Computed properties of YPd3Au4 (I4/mmm)

The starting structure is a calculated one from the Alexandria database (agm003551387).

How was it computed?
Structure relaxed by r2SCAN in our DFT code. Also run on that structure: the hybrid HSE06 (our DFT code). Relaxed separately: PBEsol (our DFT code) and the machine-learned potential MACE-MPA-0.

Computing times, on virtual CPUs of a shared AMD EPYC server
Method | k-points | One run
r2SCAN (our DFT code) | 9×9×9 | 76 s on 1 CPU
r2SCAN (VASP) | 9×9×9 | not given
PBEsol (our DFT code) | 9×9×9 | 59 s on 1 CPU
r2SCAN (our DFT code, second run) | 9×9×9 | 47 s on 1 CPU
HSE06 (our DFT code) | 9×9×9 | 46 s on 16 CPUs
HSE12 (our DFT code) | 9×9×9 | 62 s on 16 CPUs
MACE-MPA-0 | n/a | under 1 s on 1 CPU
One run is the wall time to compute the 8-atom cell from scratch, at fixed geometry with those k-points, plus any analysis of its bands, orbitals and charges, which differs between methods.

HSE06 tends to make a metal's bands too wide and its moments too large, so a GGA is often nearer to measurement. The density of states is a broadened average over interpolated bands, and can be 20% or more from the value at the Fermi level itself.

Where are the atoms?
The crystal is tetragonal (I4/mmm). Its primitive cell in extended XYZ format, in Å:
8
Lattice="0 -4.1496 0 -4.1496 0 0 2.0748 -2.0748 -8.1117" pbc="T T T"
Y 0 0 0
Pd -2.075 -2.075 0
Pd -2.075 -2.075 -4.006
Pd 0 -4.15 -4.106
Au -2.075 -4.15 -5.986
Au 0 -2.075 -2.125
Au 0 -2.075 -5.986
Au -2.075 -4.15 -2.125

What does the calculation predict?
Formation energy (eV/atom): r2SCAN gives −0.462, PBEsol gives −0.434, MACE-MPA-0 gives −0.438
Volume per atom (Å³): r2SCAN gives 17.46, PBEsol gives 16.90, MACE-MPA-0 gives 17.85
Bulk modulus (GPa): PBEsol gives 157, MACE-MPA-0 gives 122
Density of states at E_F (states/eV per atom): r2SCAN gives 0.49, HSE06 gives 0.38, PBEsol gives 0.54
Shear modulus (GPa): PBEsol gives 34, MACE-MPA-0 gives 34
Debye temperature from elasticity (K): PBEsol gives 200, MACE-MPA-0 gives 200

It has no band gap in r2SCAN. It has none in HSE06 or HSE12 either.

What is known of its stability?
At 0 K, PBEsol finds no imaginary vibration at the zone centre.